Monoclinic CdZnGeO4 from first principles

The starting structure is that of InGaZnO4 (R3m), with In replaced by equal parts of Cd and Ge and Ga replaced by equal parts of Cd and Ge in one ordered arrangement.

Structure relaxed by r2SCAN in our DFT code. Relaxed separately: PBEsol (our DFT code), the machine-learned potential MACE-MPA-0 and the hybrid HSE06 (our DFT code).

Computing times, on virtual CPUs of a shared AMD EPYC server
Method | k-points | One run
r2SCAN (our DFT code) | 8×5×8 | 4.1 min on 1 CPU
PBEsol (our DFT code) | 8×5×8 | 2.3 min on 1 CPU
r2SCAN-L (VASP) | 8×5×8 | not given
r2SCAN+rVV10 (our DFT code) | 8×5×8 | 2 min on 1 CPU
HSE06 (our DFT code) | 8×5×8 | 2.1 min on 8 CPUs
PBEsol0 (our DFT code) | 4×2×4 | 2.7 min on 1 CPU
MACE-MPA-0 | n/a | under 1 s on 1 CPU
One run is the wall time to compute the 14-atom cell from scratch, at fixed geometry with those k-points, plus any analysis of its bands, orbitals and charges, which differs between methods. Semilocal runs correct the energies, forces and stresses of PBEsol0 (our DFT code) for a coarse k-mesh, and a single run's time leaves them out.

The crystal is monoclinic (Cm). Its primitive cell in extended XYZ format, in Å:
14
Lattice="0 3.2049 0 -0.746 0 6.0314 8.5121 -1.6024 -0.183" pbc="T T T"
O 7.617 0 1.102
O 0.878 0 2.609
O 2.518 0 0.581
O 4.637 0 2.316
O 7.059 1.602 3.286
O 0.242 1.602 4.76
O 2.865 1.602 3.16
O 4.647 1.602 5.473
Zn 5.719 0 0.604
Zn 5.142 1.602 3.5
Ge 2.718 0 2.305
Ge -0.362 1.602 3.057
Cd 0.142 0 0.046
Cd 2.404 1.602 5.306

Method | Formation energy (eV/atom) | Bulk modulus (GPa) | Shear modulus (GPa)
r2SCAN | −1.549 | n/a | n/a
PBEsol | −1.423 | 152 | 48
MACE-MPA-0 | −1.513 | 136 | 30
HSE06 | −1.419 | n/a | n/a

At 0 K, PBEsol finds no imaginary vibration at the zone centre.